Crystal record: FePtNi2 (Fm-3m)

FePtNi2 was derived from FeCoNi2 (Fm-3m; itself made from Ni3Fe by substitution) by replacing Co by Pt.

PBE: plane-wave DFT (Quantum ESPRESSO), gave the structure
MACE-MPA-0: machine-learned potential, relaxed for itself
r2SCAN+rVV10: meta-GGA DFT (VASP), relaxed for itself
LDA: plane-wave DFT (VASP), relaxed for itself

Computing times, on virtual CPUs of a shared server
Method | k-points | One run
PBE (Quantum ESPRESSO) | 12×12×12 | 83 s on 2 CPUs
LDA (VASP) | 12×12×12 | not given
r2SCAN+rVV10 (VASP) | 12×12×12 | not given
MACE-MPA-0 | n/a | under 1 s on 1 CPU
One run is the wall time to compute the 4-atom cell from scratch, at fixed geometry with those k-points, plus any analysis of its bands, orbitals and charges, which differs between methods.

A machine-learned potential finds that this structure, once disturbed, distorts and gains at least 110 meV per atom. The properties listed below are for a state without spin. A further run found that under PBEsol, which tends to favour moments less than PBE does, a magnetic state lies lower, so the missing moment very likely comes from the set-up. The Fermi velocity is from interpolated bands, which at times puts it 10 to 20% too low. The density of states is a broadened average over interpolated bands, and can be 20% or more from the value at the Fermi level itself. A review of the runs doubts the volume per atom, density of states, mean Fermi velocity and formation energy from PBE (Quantum ESPRESSO), LDA (VASP) and r2SCAN+rVV10 (VASP), as a missing or small moment may come from starting with too little spin, or none.

data_FePtNi2
_symmetry_space_group_name_H-M 'Fm-3m'
_symmetry_Int_Tables_number 225
_cell_length_a 5.78
_cell_length_b 5.78
_cell_length_c 5.78
_cell_angle_alpha 90
_cell_angle_beta 90
_cell_angle_gamma 90
loop_
_atom_site_label
_atom_site_fract_x
_atom_site_fract_y
_atom_site_fract_z
Fe1 0 0 0
Pt1 0 0 0.5
Ni1 0.25 0.25 0.25

Formation energy (eV/atom): PBE gives 0.225, MACE-MPA-0 gives −0.040, r2SCAN+rVV10 gives 0.378, LDA gives 0.160
Volume per atom (Å³): PBE gives 12.07, MACE-MPA-0 gives 12.68, r2SCAN+rVV10 gives 11.63, LDA gives 11.31
Density of states at E_F (states/eV per atom): PBE gives 2.35, r2SCAN+rVV10 gives 2.04, LDA gives 2.14
Mean Fermi velocity (10⁵ m/s): PBE gives 1.8, r2SCAN+rVV10 gives 2.0, LDA gives 1.9

It has no band gap in PBE, and the states at the Fermi level are mainly Fe d and Ni d.

At 0 K, MACE-MPA-0 finds it unstable against strain. In PBE it is unstable against its elements, as long as it has no moment.